Relaxed structures: AgI

In AgI, every Ag atom was replaced by Li or Cu. Each began in the structure of AgI, and the atoms and the lattice relaxed within its symmetry.

AgI (P63mc), relaxed in PBEsol (VASP):
{"group": "P6_3mc", "cell": {"a": 4.557, "c": 7.45}, "sites": [["Ag", "2b", "1/3", "2/3", 0.0025], ["I", "2b", "1/3", "2/3", 0.3774]]}

CuI (P63mc), relaxed in PBEsol (VASP):
{"group": "P6_3mc", "cell": {"a": 4.19, "c": 6.905}, "sites": [["Cu", "2b", "1/3", "2/3", 0.0038], ["I", "2b", "1/3", "2/3", 0.3761]]}

CuI (P63mc), relaxed in PW91 (SIESTA):
{"group": "P6_3mc", "cell": {"a": 4.304, "c": 7.045}, "sites": [["Cu", "2b", "1/3", "2/3", 0.0026], ["I", "2b", "1/3", "2/3", 0.3773]]}
